Relaxed structures: W2AuAl5

One point defect at a time was put into W2AuAl5: Al-on-W antisite (next to 8 Al and 4 Au); Au vacancy. The perfect cell has 32 atoms. Its lattice was held, and the atoms relaxed.

A neutral Al-on-W antisite (next to 8 Al and 4 Au) in W2AuAl5 (P4/mmm), 32-atom cell, relaxed in PBE (VASP):
{"group": "I4/mmm", "cell": {"a": 7.782, "c": 16.565}, "sites": [["Al", "2b", 0, 0, 0.5], ["Al", "4d", 0, 0.5, 0.25], ["Al", "4e", 0, 0, 0.2526], ["Al", "16n", 0, 0.2478, 0.1217], ["Al", "16n", 0, 0.2579, 0.374], ["Au", "8h", 0.2365, 0.2365, 0.5], ["W", "2a", 0, 0, 0], ["W", "4c", 0, 0.5, 0], ["W", "8f", 0.25, 0.25, 0.25]]}

A neutral Au vacancy in W2AuAl5 (P4/mmm), 32-atom cell, relaxed in PBE (VASP):
{"group": "I4/mmm", "cell": {"a": 7.782, "c": 16.565}, "sites": [["Al", "8f", 0.25, 0.25, 0.25], ["Al", "16n", 0, 0.2443, 0.1212], ["Al", "16n", 0, 0.2518, 0.3794], ["Au", "2b", 0, 0, 0.5], ["Au", "4c", 0, 0.5, 0], ["W", "4d", 0, 0.5, 0.25], ["W", "4e", 0, 0, 0.2518], ["W", "8h", 0.2383, 0.2383, 0]]}
